Relaxed structures: Pd6Au5In

One point defect at a time was put into Pd6Au5In: Pd vacancy (next to 6 Au, 2 In and 4 Pd); In-on-Pd antisite (next to 6 Au, 2 In and 4 Pd); Pd vacancy (next to 7 Au, 1 In and 4 Pd). The perfect cell has 36 atoms. Its lattice was held, and the atoms relaxed.

A neutral Pd vacancy (next to 6 Au, 2 In and 4 Pd) in Pd6Au5In (Immm), 36-atom cell, relaxed in r2SCAN:
{"group": "Imm2", "cell": {"a": 12.719, "b": 12.783, "c": 7.247}, "sites": [["Au", "2a", 0, 0, 0.0003], ["Au", "4c", 0.1607, 0.5, 0.0089], ["Au", "4c", 0.1652, 0.5, 0.4921], ["Au", "4d", 0, 0.3373, 0.0069], ["Au", "8e", 0.1652, 0.1671, 0.9996], ["Au", "8e", 0.1714, 0.1662, 0.5002], ["In", "2a", 0, 0, 0.4999], ["In", "4d", 0, 0.3378, 0.4923], ["Pd", "2b", 0, 0.5, 0.7454], ["Pd", "4c", 0.1664, 0, 0.7481], ["Pd", "4c", 0.1668, 0, 0.2524], ["Pd", "4d", 0, 0.1675, 0.2563], ["Pd", "4d", 0, 0.1681, 0.7431], ["Pd", "8e", 0.163, 0.3354, 0.7463], ["Pd", "8e", 0.1657, 0.3318, 0.254]]}

A neutral Pd vacancy (next to 6 Au, 2 In and 4 Pd) in Pd6Au5In (Immm), 36-atom cell, relaxed in PBEsol:
{"group": "Imm2", "cell": {"a": 12.456, "b": 12.504, "c": 7.357}, "sites": [["Au", "2a", 0, 0, 0.9999], ["Au", "4c", 0.1612, 0.5, 0.0076], ["Au", "4c", 0.1663, 0.5, 0.4939], ["Au", "4d", 0, 0.3369, 0.0063], ["Au", "8e", 0.1653, 0.1671, 0.9998], ["Au", "8e", 0.171, 0.1664, 0.5], ["In", "2a", 0, 0, 0.5002], ["In", "4d", 0, 0.3376, 0.4922], ["Pd", "2b", 0, 0.5, 0.7466], ["Pd", "4c", 0.1671, 0, 0.7485], ["Pd", "4c", 0.1671, 0, 0.2519], ["Pd", "4d", 0, 0.1674, 0.2543], ["Pd", "4d", 0, 0.1682, 0.745], ["Pd", "8e", 0.1639, 0.3351, 0.7474], ["Pd", "8e", 0.1664, 0.3322, 0.2529]]}

A neutral In-on-Pd antisite (next to 6 Au, 2 In and 4 Pd) in Pd6Au5In (Immm), 36-atom cell, relaxed in r2SCAN:
{"group": "Imm2", "cell": {"a": 12.719, "b": 12.783, "c": 7.247}, "sites": [["Au", "2b", 0, 0.5, 0.0028], ["Au", "4c", 0.1662, 0, 0.503], ["Au", "4c", 0.1706, 0, 0.992], ["Au", "4d", 0, 0.1728, 0.9908], ["Au", "8e", 0.1672, 0.3331, 0.9994], ["Au", "8e", 0.171, 0.3341, 0.502], ["In", "2a", 0, 0, 0.2282], ["In", "2b", 0, 0.5, 0.4976], ["In", "4d", 0, 0.1763, 0.5167], ["Pd", "2a", 0, 0, 0.7478], ["Pd", "4c", 0.164, 0.5, 0.2488], ["Pd", "4c", 0.1672, 0.5, 0.7509], ["Pd", "4d", 0, 0.3339, 0.2554], ["Pd", "4d", 0, 0.3406, 0.7478], ["Pd", "8e", 0.1589, 0.1643, 0.2546], ["Pd", "8e", 0.1674, 0.1679, 0.7472]]}

A neutral In-on-Pd antisite (next to 6 Au, 2 In and 4 Pd) in Pd6Au5In (Immm), 36-atom cell, relaxed in PBEsol:
{"group": "Imm2", "cell": {"a": 12.456, "b": 12.504, "c": 7.357}, "sites": [["Au", "2b", 0, 0.5, 0.0023], ["Au", "4c", 0.1665, 0, 0.5033], ["Au", "4c", 0.1697, 0, 0.9921], ["Au", "4d", 0, 0.1721, 0.9913], ["Au", "8e", 0.167, 0.3334, 0.9996], ["Au", "8e", 0.1706, 0.3342, 0.5016], ["In", "2a", 0, 0, 0.2316], ["In", "2b", 0, 0.5, 0.4982], ["In", "4d", 0, 0.1758, 0.5153], ["Pd", "2a", 0, 0, 0.7479], ["Pd", "4c", 0.1646, 0.5, 0.2487], ["Pd", "4c", 0.1683, 0.5, 0.751], ["Pd", "4d", 0, 0.3336, 0.2536], ["Pd", "4d", 0, 0.3399, 0.7491], ["Pd", "8e", 0.1605, 0.1647, 0.2535], ["Pd", "8e", 0.1681, 0.1683, 0.7481]]}

A neutral Pd vacancy (next to 7 Au, 1 In and 4 Pd) in Pd6Au5In (Immm), 36-atom cell, relaxed in r2SCAN:
35
Lattice="0 7.2475 0 6.3916 3.6237 -6.3593 -6.3916 -3.6237 -6.3593" pbc="T T T"
Pd 0.01 5.392 -12.697
Au -0.001 7.246 -10.62
Au 0.002 3.627 -10.543
Au -2.131 0.001 -8.532
Pd -4.277 1.785 -8.458
Pd 0.016 1.785 -8.458
Au -2.131 3.62 -8.46
Au 2.182 3.565 -8.46
Pd 0.026 5.464 -8.452
Pd 4.261 5.456 -8.467
Au 2.202 7.312 -8.53
In -4.259 0.003 -6.358
In -0.002 0.003 -6.358
Au -4.266 3.618 -6.36
Au 0.005 3.618 -6.36
Au 4.261 3.571 -6.418
Pd -2.131 5.477 -6.35
Pd 2.159 5.485 -6.384
Pd 6.363 5.485 -6.384
In 4.261 7.311 -6.426
Pd -2.131 1.762 -6.325
Pd 2.121 1.768 -6.338
Pd -4.29 -1.794 -4.287
Au 2.131 3.622 -4.261
Pd 0.029 5.454 -4.287
Pd 4.261 5.46 -4.288
Pd 4.261 9.036 -4.273
Pd -4.233 1.787 -4.229
Pd -0.028 1.787 -4.229
Au -2.131 3.683 -4.213
Au 2.129 7.251 -4.183
Au -2.131 -0.081 -4.114
Au -0.071 3.689 -2.171
Pd 2.104 1.841 -2.092
Au -0.051 7.189 -2.1

A neutral Pd vacancy (next to 7 Au, 1 In and 4 Pd) in Pd6Au5In (Immm), 36-atom cell, relaxed in PBEsol:
35
Lattice="0 7.3572 0 6.252 3.6786 -6.2279 -6.252 -3.6786 -6.2279" pbc="T T T"
Pd 0.01 5.487 -12.438
Au -0.001 -0.001 -10.4
Au 0.003 3.682 -10.332
Au -2.084 0.002 -8.351
Au 2.141 7.412 -8.353
Pd 0.014 1.821 -8.293
Au 2.129 3.627 -8.285
Au -2.084 3.675 -8.285
Pd 0.02 5.537 -8.288
Pd 4.168 5.532 -8.3
Au 4.168 3.633 -6.276
Pd 2.111 5.554 -6.251
Pd 6.225 5.554 -6.251
In 4.168 7.421 -6.291
In -4.166 0.001 -6.227
In -0.003 0.001 -6.227
Pd -2.084 1.804 -6.201
Pd 2.074 1.809 -6.21
Au -4.173 3.675 -6.227
Au 0.005 3.675 -6.227
Pd -2.084 5.547 -6.218
Pd -4.192 -1.827 -4.185
Au 2.085 3.678 -4.172
Pd 0.024 5.53 -4.185
Pd 4.168 5.538 -4.185
Pd 4.168 9.179 -4.171
Pd -4.143 1.821 -4.136
Pd -0.025 1.821 -4.136
Au -2.084 3.73 -4.131
Au 2.081 7.361 -4.104
Au -2.084 -0.072 -4.039
Pd 2.064 1.858 -2.06
Au -0.057 3.733 -2.125
Pd 2.07 5.499 -2.065
Au -0.045 7.305 -2.057
